Computed properties of TaNb4CrN6 (P3m1)

TaNb4CrN6 was built from TaNb4MoN6 (P3m1; itself made from NbN by substitution) by replacing Mo by Cr.

Structure relaxed by PBEsol in a DFT program. Relaxed separately: the machine-learned potential PET-OMat-S and r2SCAN.

Computing times, on virtual CPUs of a shared Intel Xeon (Granite Rapids) server
Method | k-points | One run
PBEsol | 12×12×2 | 2.1 min on 2 CPUs
r2SCAN | 12×12×2 | 2.1 min on 2 CPUs
PET-OMat-S | n/a | under 1 s on 1 CPU
One run is the wall time to compute the 12-atom cell from scratch, at fixed geometry with those k-points, plus any analysis of its bands, orbitals and charges, which differs between methods.

A machine-learned potential finds that this structure, once disturbed, distorts and gains at least 63 meV per atom. The density of states is a broadened average over interpolated bands, and can be 20% or more from the value at the Fermi level itself. Bulk TaNb4CrN6 was computed with parallel spins. At its relaxed geometry under PBEsol, the lower of two antiparallel starts ends about 65 meV per magnetic atom lower, so the moment, gap and stability given are not the ground state's.

Property | Method and value
Formation energy (eV/atom) | PBEsol gives −1.122, PET-OMat-S gives −0.928
Spin moment per atom (μB) | PBEsol gives 0.11, r2SCAN gives 0.25
Volume per atom (Å³) | PBEsol gives 10.10, PET-OMat-S gives 10.58
Density of states within 0.4 eV of E_F (states/eV per atom) | PBEsol gives 0.35, r2SCAN gives 0.28

It has no band gap in PBEsol, and the states at the Fermi level are mainly Nb d and Cr d.

At 0 K, PET-OMat-S finds it unstable, with imaginary vibration at the zone centre (down to 130i cm⁻¹).

The crystal is trigonal (P3m1). Its primitive cell in POSCAR format:
TaNb4CrN6
1.0
2.9407 0 0
-1.4703 2.5467 0
0 0 16.1773
N Nb Cr Ta
6 4 1 1
Direct
0.3333 0.6667 0.173
0.3333 0.6667 0.0019
0.3333 0.6667 0.492
0.3333 0.6667 0.3404
0.3333 0.6667 0.8312
0.3333 0.6667 0.6608
0.6667 0.3333 0.0871
0 0 0.5749
0 0 0.9165
0.6667 0.3333 0.7458
0.6667 0.3333 0.4178
0 0 0.2588